Relaxed structures: AlB2N3

Hydrostatic pressure was applied to AlB2N3. The atoms and the lattice relaxed at each pressure.

AlB2N3 (P3m1), relaxed in r2SCAN (VASP):
{"group": "P3m1", "cell": {"a": 2.752, "c": 6.763}, "sites": [["Al", "1a", 0, 0, 0.9981], ["B", "1b", "1/3", "2/3", 0.353], ["B", "1c", "2/3", "1/3", 0.6592], ["N", "1a", 0, 0, 0.2754], ["N", "1b", "1/3", "2/3", 0.5801], ["N", "1c", "2/3", "1/3", 0.8842]]}

AlB2N3 (P3m1), relaxed in LDA (GPAW):
{"group": "P3m1", "cell": {"a": 2.725, "c": 6.735}, "sites": [["Al", "1a", 0, 0, 0.9993], ["B", "1b", "1/3", "2/3", 0.3534], ["B", "1c", "2/3", "1/3", 0.6579], ["N", "1a", 0, 0, 0.2776], ["N", "1b", "1/3", "2/3", 0.58], ["N", "1c", "2/3", "1/3", 0.8818]]}

AlB2N3 (P3m1), relaxed in PBEsol+D3 (SIESTA):
{"group": "P3m1", "cell": {"a": 2.745, "c": 6.779}, "sites": [["Al", "1a", 0, 0, 0.9992], ["B", "1b", "1/3", "2/3", 0.3526], ["B", "1c", "2/3", "1/3", 0.658], ["N", "1a", 0, 0, 0.2768], ["N", "1b", "1/3", "2/3", 0.5803], ["N", "1c", "2/3", "1/3", 0.8832]]}

AlB2N3 (P3m1), at 2.5 GPa, relaxed in r2SCAN (VASP):
{"group": "P3m1", "cell": {"a": 2.744, "c": 6.747}, "sites": [["Al", "1a", 0, 0, 0.9984], ["B", "1b", "1/3", "2/3", 0.3529], ["B", "1c", "2/3", "1/3", 0.659], ["N", "1a", 0, 0, 0.2755], ["N", "1b", "1/3", "2/3", 0.5801], ["N", "1c", "2/3", "1/3", 0.8842]]}

AlB2N3 (P3m1), at 2.5 GPa, relaxed in PBEsol (Quantum ESPRESSO):
{"group": "P3m1", "cell": {"a": 2.737, "c": 6.759}, "sites": [["Al", "1a", 0, 0, 0.9991], ["B", "1b", "1/3", "2/3", 0.353], ["B", "1c", "2/3", "1/3", 0.6582], ["N", "1a", 0, 0, 0.2769], ["N", "1b", "1/3", "2/3", 0.5802], ["N", "1c", "2/3", "1/3", 0.8826]]}

AlB2N3 (P3m1), at 2.5 GPa, relaxed in LDA (GPAW):
{"group": "P3m1", "cell": {"a": 2.717, "c": 6.72}, "sites": [["Al", "1a", 0, 0, 0.9995], ["B", "1b", "1/3", "2/3", 0.3533], ["B", "1c", "2/3", "1/3", 0.6577], ["N", "1a", 0, 0, 0.2777], ["N", "1b", "1/3", "2/3", 0.58], ["N", "1c", "2/3", "1/3", 0.8817]]}

AlB2N3 (P3m1), at 2.5 GPa, relaxed in PBEsol+D3 (SIESTA):
{"group": "P3m1", "cell": {"a": 2.736, "c": 6.762}, "sites": [["Al", "1a", 0, 0, 0.9995], ["B", "1b", "1/3", "2/3", 0.3525], ["B", "1c", "2/3", "1/3", 0.6578], ["N", "1a", 0, 0, 0.2769], ["N", "1b", "1/3", "2/3", 0.5803], ["N", "1c", "2/3", "1/3", 0.8831]]}

AlB2N3 (P3m1), at 5 GPa, relaxed in r2SCAN (VASP):
{"group": "P3m1", "cell": {"a": 2.736, "c": 6.732}, "sites": [["Al", "1a", 0, 0, 0.9986], ["B", "1b", "1/3", "2/3", 0.3528], ["B", "1c", "2/3", "1/3", 0.6589], ["N", "1a", 0, 0, 0.2756], ["N", "1b", "1/3", "2/3", 0.5801], ["N", "1c", "2/3", "1/3", 0.8841]]}

AlB2N3 (P3m1), at 5 GPa, relaxed in PBEsol (Quantum ESPRESSO):
{"group": "P3m1", "cell": {"a": 2.728, "c": 6.743}, "sites": [["Al", "1a", 0, 0, 0.9994], ["B", "1b", "1/3", "2/3", 0.3529], ["B", "1c", "2/3", "1/3", 0.658], ["N", "1a", 0, 0, 0.277], ["N", "1b", "1/3", "2/3", 0.5802], ["N", "1c", "2/3", "1/3", 0.8826]]}

AlB2N3 (P3m1), at 5 GPa, relaxed in LDA (GPAW):
{"group": "P3m1", "cell": {"a": 2.709, "c": 6.706}, "sites": [["Al", "1a", 0, 0, 0.9997], ["B", "1b", "1/3", "2/3", 0.3533], ["B", "1c", "2/3", "1/3", 0.6576], ["N", "1a", 0, 0, 0.2777], ["N", "1b", "1/3", "2/3", 0.58], ["N", "1c", "2/3", "1/3", 0.8816]]}

AlB2N3 (P3m1), at 5 GPa, relaxed in PBEsol+D3 (SIESTA):
{"group": "P3m1", "cell": {"a": 2.728, "c": 6.746}, "sites": [["Al", "1a", 0, 0, 0.9997], ["B", "1b", "1/3", "2/3", 0.3524], ["B", "1c", "2/3", "1/3", 0.6577], ["N", "1a", 0, 0, 0.2769], ["N", "1b", "1/3", "2/3", 0.5803], ["N", "1c", "2/3", "1/3", 0.883]]}

AlB2N3 (P3m1), at 10 GPa, relaxed in r2SCAN (VASP):
{"group": "P3m1", "cell": {"a": 2.721, "c": 6.703}, "sites": [["Al", "1a", 0, 0, 0.999], ["B", "1b", "1/3", "2/3", 0.3526], ["B", "1c", "2/3", "1/3", 0.6586], ["N", "1a", 0, 0, 0.2757], ["N", "1b", "1/3", "2/3", 0.5801], ["N", "1c", "2/3", "1/3", 0.884]]}

AlB2N3 (P3m1), at 10 GPa, relaxed in PBEsol (Quantum ESPRESSO):
{"group": "P3m1", "cell": {"a": 2.713, "c": 6.713}, "sites": [["Al", "1a", 0, 0, 0.9998], ["B", "1b", "1/3", "2/3", 0.3527], ["B", "1c", "2/3", "1/3", 0.6578], ["N", "1a", 0, 0, 0.2771], ["N", "1b", "1/3", "2/3", 0.5802], ["N", "1c", "2/3", "1/3", 0.8824]]}

AlB2N3 (P3m1), at 10 GPa, relaxed in LDA (GPAW):
{"group": "P3m1", "cell": {"a": 2.694, "c": 6.678}, "sites": [["Al", "1a", 0, 0, 0.0002], ["B", "1b", "1/3", "2/3", 0.3531], ["B", "1c", "2/3", "1/3", 0.6574], ["N", "1a", 0, 0, 0.2779], ["N", "1b", "1/3", "2/3", 0.58], ["N", "1c", "2/3", "1/3", 0.8815]]}

AlB2N3 (P3m1), at 10 GPa, relaxed in PBEsol+D3 (SIESTA):
{"group": "P3m1", "cell": {"a": 2.713, "c": 6.716}, "sites": [["Al", "1a", 0, 0, 0.0001], ["B", "1b", "1/3", "2/3", 0.3522], ["B", "1c", "2/3", "1/3", 0.6575], ["N", "1a", 0, 0, 0.277], ["N", "1b", "1/3", "2/3", 0.5803], ["N", "1c", "2/3", "1/3", 0.8829]]}
